Tetragonal Co2IrNi3Ga2 from first principles

Co2IrNi3Ga2 was built from Mn2IrNi3Ga2 (P-4m2) by replacing Mn by Co.

We optimised the atoms and lattice with plane-wave PBEsol in VASP, keeping the symmetry. We then ran the hybrid HSE06 (our DFT code) on the result.

Computing times, on virtual CPUs of a shared AMD EPYC server
Method | k-points | One run
PBEsol (VASP) | 9×9×5 | not given
r2SCAN (our DFT code) | 9×9×5 | 3.5 min on 4 CPUs
HSE06 (our DFT code) | 7×7×4 | 92 s on 6 CPUs
PBEsol+DMFT (w2dynamics) | 12×12×6 | not given
One run is the wall time to compute the 8-atom cell from scratch, at fixed geometry with those k-points, plus any analysis of its bands, orbitals and charges, which differs between methods. DMFT's k-points and times are for primitive cells, which can have fewer atoms, and one run covers its bands and all the iterations of its loop.

The anisotropy is the energy with the spins across an axis, as a mean over such directions, less that with them along it. Here that axis is the crystal's main axis of symmetry. It is the spin-orbit part alone, with no dipolar or shape energy, for a perfectly ordered crystal at 0 K, from the magnetic force theorem on a finer k-mesh than the one listed (in the first method, 18×18×9). In tests on 17 metals, PBEsol gave the measured sign for 16, but came within a factor of two for only 10. HSE06 tends to make a metal's bands too wide and its moments too large, so a GGA is often nearer to measurement. The spins were started parallel, and another order may lie lower.

{"space_group": "P-4m2 (No. 115)", "abc_angstrom": [3.648, 3.648, 6.977], "angles": [90, 90, 90], "sites": [["Co", "2g", 0, 0.5, 0.2467], ["Ni", "1a", 0, 0, 0], ["Ni", "1b", 0.5, 0.5, 0], ["Ni", "1c", 0.5, 0.5, 0.5], ["Ga", "2g", 0.5, 0, 0.2382], ["Ir", "1d", 0, 0, 0.5]]}

At 0 K, PBEsol in our DFT code finds no imaginary vibration at the zone centre.

Property | Method and value
Formation energy (eV/atom) | PBEsol gives −0.216
Spin moment per atom (μB) | PBEsol gives 0.53, HSE06 gives 0.60
Volume per atom (Å³) | PBEsol gives 11.60
Magnetocrystalline anisotropy (positive for an easy axis), in meV/atom | PBEsol gives −0.086

It has no band gap in PBEsol, and the states at the Fermi level are mainly Co d and Ni d. It has none in HSE06 either. r2SCAN in our DFT code disagrees on the magnetocrystalline anisotropy (positive for an easy axis), giving −0.235 meV/atom. Dynamical mean-field theory (PBEsol+DMFT in w2dynamics; U = 7.3 eV and J = 0.88 eV on Co d; U = 8.5 eV and J = 0.93 eV on Ni d) describes the paramagnet at 600 K. Such results depend on U and J. The paramagnet is a metal whose quasiparticles are damped, so its mass enhancement is rough. It has a mass enhancement of 2.2 and unscreened d moments of up to 1.0 μB.